Relaxed structures: Ta2O5

In Ta2O5, every Ta atom was replaced by V or Nb. Each began in the structure of Ta2O5, and the atoms and the lattice relaxed within its symmetry.

V2O5 (I4/mmm), unstable to distortion according to a learned potential, relaxed in PBEsol (VASP):
{"group": "I4/mmm", "cell": {"a": 4.934, "c": 8.75}, "sites": [["O", "2a", 0, 0, 0], ["O", "8f", 0.25, 0.25, 0.25], ["V", "4e", 0, 0, 0.1995]]}

V2O5 (I4/mmm), held on the lattice of Ta2O5, relaxed in PBEsol (VASP):
{"group": "I4/mmm", "cell": {"a": 5.251, "c": 9.587}, "sites": [["O", "2a", 0, 0, 0], ["O", "8f", 0.25, 0.25, 0.25], ["V", "4e", 0, 0, 0.1964]]}
